Relaxed structures: CuAuSn

Biaxial strain was applied to CuAuSn in the (001) plane. Positive strain is tensile. The atoms and the rest of the lattice relaxed, so that the only stress is the imposed one.

CuAuSn (I4/mmm), relaxed in MS-PBEl (VASP):
{"group": "I4/mmm", "cell": {"a": 4.08, "c": 12.824}, "sites": [["Au", "4e", 0, 0, 0.1303], ["Cu", "4c", 0, 0.5, 0], ["Sn", "4e", 0, 0, 0.3436]]}

CuAuSn (I4/mmm), +0.5% biaxial strain in the (001) plane, relaxed in r2SCAN (our DFT code):
{"group": "I4/mmm", "cell": {"a": 4.14, "c": 12.719}, "sites": [["Au", "4e", 0, 0, 0.1306], ["Cu", "4c", 0, 0.5, 0], ["Sn", "4e", 0, 0, 0.3463]]}

CuAuSn (I4/mmm), +0.5% biaxial strain in the (001) plane, relaxed in PBEsol (our DFT code):
{"group": "I4/mmm", "cell": {"a": 4.102, "c": 12.709}, "sites": [["Au", "4e", 0, 0, 0.13], ["Cu", "4c", 0, 0.5, 0], ["Sn", "4e", 0, 0, 0.345]]}

CuAuSn (I4/mmm), +0.5% biaxial strain in the (001) plane, relaxed in r2SCAN+SOC (our DFT code):
{"group": "I4/mmm", "cell": {"a": 4.122, "c": 12.749}, "sites": [["Au", "4e", 0, 0, 0.1302], ["Cu", "4c", 0, 0.5, 0], ["Sn", "4e", 0, 0, 0.3448]]}

CuAuSn (I4/mmm), +0.5% biaxial strain in the (001) plane, relaxed in HSE06 (our DFT code):
{"group": "I4/mmm", "cell": {"a": 4.136, "c": 12.889}, "sites": [["Au", "4e", 0, 0, 0.1307], ["Cu", "4c", 0, 0.5, 0], ["Sn", "4e", 0, 0, 0.3436]]}

CuAuSn (I4/mmm), +1.5% biaxial strain in the (001) plane, relaxed in r2SCAN (our DFT code):
{"group": "I4/mmm", "cell": {"a": 4.181, "c": 12.583}, "sites": [["Au", "4e", 0, 0, 0.1298], ["Cu", "4c", 0, 0.5, 0], ["Sn", "4e", 0, 0, 0.3475]]}

CuAuSn (I4/mmm), +1.5% biaxial strain in the (001) plane, relaxed in PBEsol (our DFT code):
{"group": "I4/mmm", "cell": {"a": 4.143, "c": 12.562}, "sites": [["Au", "4e", 0, 0, 0.1294], ["Cu", "4c", 0, 0.5, 0], ["Sn", "4e", 0, 0, 0.3464]]}

CuAuSn (I4/mmm), +1.5% biaxial strain in the (001) plane, relaxed in LDA (VASP):
{"group": "I4/mmm", "cell": {"a": 4.11, "c": 12.442}, "sites": [["Au", "4e", 0, 0, 0.1291], ["Cu", "4c", 0, 0.5, 0], ["Sn", "4e", 0, 0, 0.3467]]}

CuAuSn (I4/mmm), +1.5% biaxial strain in the (001) plane, relaxed in r2SCAN+SOC (our DFT code):
{"group": "I4/mmm", "cell": {"a": 4.163, "c": 12.604}, "sites": [["Au", "4e", 0, 0, 0.1295], ["Cu", "4c", 0, 0.5, 0], ["Sn", "4e", 0, 0, 0.3461]]}

CuAuSn (I4/mmm), +1.5% biaxial strain in the (001) plane, relaxed in MS-PBEl (VASP):
{"group": "I4/mmm", "cell": {"a": 4.141, "c": 12.603}, "sites": [["Au", "4e", 0, 0, 0.1296], ["Cu", "4c", 0, 0.5, 0], ["Sn", "4e", 0, 0, 0.3458]]}

CuAuSn (I4/mmm), +1.5% biaxial strain in the (001) plane, relaxed in HSE06 (our DFT code):
{"group": "I4/mmm", "cell": {"a": 4.177, "c": 12.793}, "sites": [["Au", "4e", 0, 0, 0.1301], ["Cu", "4c", 0, 0.5, 0], ["Sn", "4e", 0, 0, 0.3443]]}

CuAuSn (I4/mmm), +1.5% biaxial strain in the (001) plane, other dimensions held, relaxed in r2SCAN (our DFT code):
{"group": "I4/mmm", "cell": {"a": 4.181, "c": 12.792}, "sites": [["Au", "4e", 0, 0, 0.1297], ["Cu", "4c", 0, 0.5, 0], ["Sn", "4e", 0, 0, 0.3464]]}

CuAuSn (I4/mmm), +1.5% biaxial strain in the (001) plane, other dimensions held, relaxed in PBEsol (our DFT code):
{"group": "I4/mmm", "cell": {"a": 4.143, "c": 12.78}, "sites": [["Au", "4e", 0, 0, 0.129], ["Cu", "4c", 0, 0.5, 0], ["Sn", "4e", 0, 0, 0.345]]}

CuAuSn (I4/mmm), +1.5% biaxial strain in the (001) plane, other dimensions held, relaxed in r2SCAN+SOC (our DFT code):
{"group": "I4/mmm", "cell": {"a": 4.163, "c": 12.817}, "sites": [["Au", "4e", 0, 0, 0.1294], ["Cu", "4c", 0, 0.5, 0], ["Sn", "4e", 0, 0, 0.3449]]}

CuAuSn (I4/mmm), +1.5% biaxial strain in the (001) plane, other dimensions held, relaxed in HSE06 (our DFT code):
{"group": "I4/mmm", "cell": {"a": 4.177, "c": 12.937}, "sites": [["Au", "4e", 0, 0, 0.13], ["Cu", "4c", 0, 0.5, 0], ["Sn", "4e", 0, 0, 0.3436]]}
